Relaxed structures: Zn6WTeN8

A uniaxial stress strained Zn6WTeN8 along [001]. Positive strain is tensile. Indices refer to the conventional cell of the ordered crystal (Pm). The atoms and the rest of the lattice relaxed, so that the only stress is the imposed one.

Zn6WTeN8 (Pm), relaxed in LAK (VASP):
{"group": "Pm", "cell": {"a": 5.417, "b": 6.635, "c": 5.745, "beta": 90.06}, "sites": [["N", "1a", 0.1113, 0, 0.6518], ["N", "1a", 0.5905, 0, 0.3274], ["N", "1b", 0.0769, 0.5, 0.672], ["N", "1b", 0.6145, 0.5, 0.3601], ["N", "2c", 0.1106, 0.2413, 0.1708], ["N", "2c", 0.6136, 0.2661, 0.824], ["Te", "1a", 0.2307, 0, 0.3312], ["W", "1b", 0.73, 0.5, 0.6701], ["Zn", "1a", 0.7283, 0, 0.6661], ["Zn", "1b", 0.2317, 0.5, 0.337], ["Zn", "2c", 0.2302, 0.2516, 0.8322], ["Zn", "2c", 0.7279, 0.253, 0.1651]]}

Zn6WTeN8 (Pm), relaxed in PBE (CP2K):
{"group": "Pm", "cell": {"a": 5.434, "b": 6.64, "c": 5.745, "beta": 90.06}, "sites": [["N", "1a", 0.1085, 0, 0.6597], ["N", "1a", 0.5987, 0, 0.328], ["N", "1b", 0.0739, 0.5, 0.6711], ["N", "1b", 0.6133, 0.5, 0.3625], ["N", "2c", 0.1078, 0.2479, 0.1656], ["N", "2c", 0.6135, 0.2675, 0.8239], ["Te", "1a", 0.2302, 0, 0.3301], ["W", "1b", 0.7298, 0.5, 0.6705], ["Zn", "1a", 0.7277, 0, 0.6701], ["Zn", "1b", 0.2328, 0.5, 0.339], ["Zn", "2c", 0.2332, 0.2528, 0.8291], ["Zn", "2c", 0.7274, 0.255, 0.1658]]}

Zn6WTeN8 (Pm), -2.4% uniaxial strain along [001], relaxed in PBEsol (VASP):
{"group": "Pm", "cell": {"a": 5.368, "b": 6.59, "c": 5.514, "beta": 90.17}, "sites": [["N", "1a", 0.1079, 0, 0.663], ["N", "1a", 0.5944, 0, 0.3268], ["N", "1b", 0.0785, 0.5, 0.6725], ["N", "1b", 0.6113, 0.5, 0.3506], ["N", "2c", 0.1069, 0.2449, 0.1697], ["N", "2c", 0.6106, 0.2637, 0.823], ["Te", "1a", 0.2307, 0, 0.3306], ["W", "1b", 0.7302, 0.5, 0.6702], ["Zn", "1a", 0.7296, 0, 0.6725], ["Zn", "1b", 0.2335, 0.5, 0.3339], ["Zn", "2c", 0.2341, 0.253, 0.8289], ["Zn", "2c", 0.7296, 0.2519, 0.1682]]}

Zn6WTeN8 (Pm), -2.4% uniaxial strain along [001], relaxed in PBE (CP2K):
{"group": "Pm", "cell": {"a": 5.46, "b": 6.7, "c": 5.607, "beta": 90.16}, "sites": [["N", "1a", 0.1084, 0, 0.6656], ["N", "1a", 0.5977, 0, 0.3255], ["N", "1b", 0.0722, 0.5, 0.6729], ["N", "1b", 0.6122, 0.5, 0.3562], ["N", "2c", 0.1067, 0.2473, 0.1682], ["N", "2c", 0.6118, 0.2677, 0.821], ["Te", "1a", 0.2311, 0, 0.3302], ["W", "1b", 0.7296, 0.5, 0.6703], ["Zn", "1a", 0.7297, 0, 0.6725], ["Zn", "1b", 0.2337, 0.5, 0.3374], ["Zn", "2c", 0.2339, 0.2545, 0.8281], ["Zn", "2c", 0.7295, 0.2537, 0.1674]]}

Zn6WTeN8 (Pm), -1.2% uniaxial strain along [001], relaxed in PBEsol (VASP):
{"group": "Pm", "cell": {"a": 5.355, "b": 6.558, "c": 5.582, "beta": 90.11}, "sites": [["N", "1a", 0.1082, 0, 0.6601], ["N", "1a", 0.595, 0, 0.3279], ["N", "1b", 0.0792, 0.5, 0.6717], ["N", "1b", 0.6117, 0.5, 0.3537], ["N", "2c", 0.1074, 0.2451, 0.1684], ["N", "2c", 0.6115, 0.2636, 0.8246], ["Te", "1a", 0.2304, 0, 0.3308], ["W", "1b", 0.7301, 0.5, 0.6701], ["Zn", "1a", 0.7289, 0, 0.6705], ["Zn", "1b", 0.2327, 0.5, 0.3352], ["Zn", "2c", 0.2336, 0.2522, 0.83], ["Zn", "2c", 0.7287, 0.2526, 0.1671]]}

Zn6WTeN8 (Pm), -1.2% uniaxial strain along [001], relaxed in PBE (CP2K):
{"group": "Pm", "cell": {"a": 5.448, "b": 6.669, "c": 5.676, "beta": 90.11}, "sites": [["N", "1a", 0.1084, 0, 0.6626], ["N", "1a", 0.5981, 0, 0.3268], ["N", "1b", 0.073, 0.5, 0.6719], ["N", "1b", 0.6127, 0.5, 0.3594], ["N", "2c", 0.1072, 0.2476, 0.1668], ["N", "2c", 0.6126, 0.2676, 0.8225], ["Te", "1a", 0.2306, 0, 0.3301], ["W", "1b", 0.7297, 0.5, 0.6704], ["Zn", "1a", 0.7288, 0, 0.6711], ["Zn", "1b", 0.2333, 0.5, 0.3383], ["Zn", "2c", 0.2336, 0.2537, 0.8287], ["Zn", "2c", 0.7285, 0.2543, 0.1667]]}

Zn6WTeN8 (Pm), +1.2% uniaxial strain along [001], relaxed in PBEsol (VASP):
{"group": "Pm", "cell": {"a": 5.327, "b": 6.498, "c": 5.717, "beta": 90.02}, "sites": [["N", "1a", 0.1087, 0, 0.6544], ["N", "1a", 0.5963, 0, 0.3298], ["N", "1b", 0.0807, 0.5, 0.6701], ["N", "1b", 0.6127, 0.5, 0.3596], ["N", "2c", 0.1086, 0.2456, 0.1661], ["N", "2c", 0.6132, 0.2633, 0.8274], ["Te", "1a", 0.2296, 0, 0.3309], ["W", "1b", 0.7297, 0.5, 0.6701], ["Zn", "1a", 0.7272, 0, 0.6669], ["Zn", "1b", 0.2313, 0.5, 0.3374], ["Zn", "2c", 0.2323, 0.2507, 0.8317], ["Zn", "2c", 0.727, 0.254, 0.1652]]}

Zn6WTeN8 (Pm), +1.2% uniaxial strain along [001], relaxed in PBE (CP2K):
{"group": "Pm", "cell": {"a": 5.42, "b": 6.612, "c": 5.813, "beta": 90.0}, "sites": [["N", "1a", 0.4007, 0, 0.3293], ["N", "1a", 0.8914, 0, 0.6572], ["N", "1b", 0.3862, 0.5, 0.3656], ["N", "1b", 0.9253, 0.5, 0.6704], ["N", "2c", 0.3857, 0.2674, 0.8253], ["N", "2c", 0.8917, 0.2482, 0.1645], ["Te", "1a", 0.7703, 0, 0.3302], ["W", "1b", 0.2702, 0.5, 0.6706], ["Zn", "1a", 0.2733, 0, 0.6691], ["Zn", "1b", 0.7675, 0.5, 0.3393], ["Zn", "2c", 0.2738, 0.2557, 0.1649], ["Zn", "2c", 0.7671, 0.2521, 0.8295]]}

Zn6WTeN8 (Pm), +2.4% uniaxial strain along [001], relaxed in PBEsol (VASP):
{"group": "Pm", "cell": {"a": 5.313, "b": 6.47, "c": 5.785, "beta": 90.02}, "sites": [["N", "1a", 0.4031, 0, 0.3306], ["N", "1a", 0.891, 0, 0.6517], ["N", "1b", 0.3868, 0.5, 0.3625], ["N", "1b", 0.9186, 0.5, 0.6695], ["N", "2c", 0.386, 0.2632, 0.8286], ["N", "2c", 0.8908, 0.2459, 0.165], ["Te", "1a", 0.7708, 0, 0.3309], ["W", "1b", 0.2705, 0.5, 0.6702], ["Zn", "1a", 0.2736, 0, 0.6653], ["Zn", "1b", 0.7693, 0.5, 0.3384], ["Zn", "2c", 0.2738, 0.2547, 0.1645], ["Zn", "2c", 0.7683, 0.25, 0.8323]]}

Zn6WTeN8 (Pm), +2.4% uniaxial strain along [001], relaxed in LAK (VASP):
{"group": "Pm", "cell": {"a": 5.39, "b": 6.583, "c": 5.884, "beta": 90.02}, "sites": [["N", "1a", 0.4087, 0, 0.3293], ["N", "1a", 0.8881, 0, 0.6467], ["N", "1b", 0.3854, 0.5, 0.3656], ["N", "1b", 0.9221, 0.5, 0.6701], ["N", "2c", 0.3847, 0.2659, 0.8266], ["N", "2c", 0.8886, 0.2416, 0.1682], ["Te", "1a", 0.7704, 0, 0.3311], ["W", "1b", 0.2705, 0.5, 0.6701], ["Zn", "1a", 0.2733, 0, 0.6638], ["Zn", "1b", 0.7698, 0.5, 0.337], ["Zn", "2c", 0.2735, 0.2542, 0.1652], ["Zn", "2c", 0.7698, 0.2511, 0.8331]]}

Zn6WTeN8 (Pm), +2.4% uniaxial strain along [001], relaxed in PBE (CP2K):
{"group": "Pm", "cell": {"a": 5.407, "b": 6.585, "c": 5.882, "beta": 90.02}, "sites": [["N", "1a", 0.109, 0, 0.6545], ["N", "1a", 0.5996, 0, 0.329], ["N", "1b", 0.0755, 0.5, 0.67], ["N", "1b", 0.6142, 0.5, 0.368], ["N", "2c", 0.1087, 0.2486, 0.1638], ["N", "2c", 0.6152, 0.2671, 0.8259], ["Te", "1a", 0.2291, 0, 0.3302], ["W", "1b", 0.7297, 0.5, 0.6705], ["Zn", "1a", 0.726, 0, 0.6658], ["Zn", "1b", 0.232, 0.5, 0.341], ["Zn", "2c", 0.2326, 0.2515, 0.8312], ["Zn", "2c", 0.7253, 0.2566, 0.1647]]}

Zn6WTeN8 (Pm), +2.4% uniaxial strain along [001], other dimensions held, relaxed in PBEsol (VASP):
{"group": "Pm", "cell": {"a": 5.341, "b": 6.527, "c": 5.785, "beta": 90.07}, "sites": [["N", "1a", 0.1094, 0, 0.6523], ["N", "1a", 0.5961, 0, 0.3299], ["N", "1b", 0.0803, 0.5, 0.6702], ["N", "1b", 0.6135, 0.5, 0.3621], ["N", "2c", 0.1093, 0.2453, 0.1659], ["N", "2c", 0.6141, 0.2641, 0.8273], ["Te", "1a", 0.2293, 0, 0.3308], ["W", "1b", 0.7296, 0.5, 0.6703], ["Zn", "1a", 0.7266, 0, 0.6659], ["Zn", "1b", 0.2308, 0.5, 0.3383], ["Zn", "2c", 0.2318, 0.2503, 0.8318], ["Zn", "2c", 0.7262, 0.2542, 0.1651]]}

Zn6WTeN8 (Pm), +2.4% uniaxial strain along [001], other dimensions held, relaxed in PBE (CP2K):
{"group": "Pm", "cell": {"a": 5.435, "b": 6.64, "c": 5.882, "beta": 90.06}, "sites": [["N", "1a", 0.1094, 0, 0.6552], ["N", "1a", 0.5989, 0, 0.3283], ["N", "1b", 0.0744, 0.5, 0.6706], ["N", "1b", 0.6144, 0.5, 0.3676], ["N", "2c", 0.1088, 0.248, 0.1646], ["N", "2c", 0.6153, 0.268, 0.8248], ["Te", "1a", 0.2292, 0, 0.3301], ["W", "1b", 0.7297, 0.5, 0.6706], ["Zn", "1a", 0.7264, 0, 0.6661], ["Zn", "1b", 0.232, 0.5, 0.341], ["Zn", "2c", 0.2326, 0.2519, 0.8307], ["Zn", "2c", 0.7254, 0.2561, 0.1652]]}
